Relaxed structures: Cr2N

In Cr2N, one N atom in 9 (site 1 of 2) was replaced by C or O. All runs used one cell of 27 atoms, in which the atoms and the lattice relaxed.

C substituting for N (site 1 of 2) in Cr2N (P-31m), 1 in 9, relaxed in PBEsol:
{"group": "R-3m", "cell": {"a": 8.194, "c": 13.063}, "sites": [["C", "3a", 0, 0, 0], ["Cr", "18h", 0.1084, 0.2168, 0.5828], ["Cr", "18h", 0.1087, 0.2174, 0.2484], ["Cr", "18h", 0.1099, 0.2197, 0.9149], ["N", "6c", 0, 0, 0.3327], ["N", "18g", 0, 0.3316, 0.5]]}

C substituting for N (site 1 of 2) in Cr2N (P-31m), 1 in 9, relaxed in r2SCAN:
{"group": "R-3m", "cell": {"a": 8.231, "c": 13.126}, "sites": [["C", "3a", 0, 0, 0], ["Cr", "18h", 0.1084, 0.2167, 0.583], ["Cr", "18h", 0.1084, 0.2168, 0.2482], ["Cr", "18h", 0.1095, 0.2189, 0.9148], ["N", "6c", 0, 0, 0.3328], ["N", "18g", 0, 0.3313, 0.5]]}

O substituting for N (site 1 of 2) in Cr2N (P-31m), 1 in 9, relaxed in PBEsol:
{"group": "R-3m", "cell": {"a": 8.178, "c": 13.084}, "sites": [["Cr", "18h", 0.1086, 0.2171, 0.5818], ["Cr", "18h", 0.1088, 0.2176, 0.2491], ["Cr", "18h", 0.1105, 0.2209, 0.9155], ["N", "6c", 0, 0, 0.3334], ["N", "18g", 0, 0.3339, 0.5], ["O", "3a", 0, 0, 0]]}

O substituting for N (site 1 of 2) in Cr2N (P-31m), 1 in 9, relaxed in r2SCAN:
{"group": "R-3m", "cell": {"a": 8.213, "c": 13.152}, "sites": [["Cr", "18h", 0.1084, 0.2169, 0.5819], ["Cr", "18h", 0.1086, 0.2173, 0.2494], ["Cr", "18h", 0.1111, 0.2221, 0.9162], ["N", "6c", 0, 0, 0.3335], ["N", "18g", 0, 0.3342, 0.5], ["O", "3a", 0, 0, 0]]}
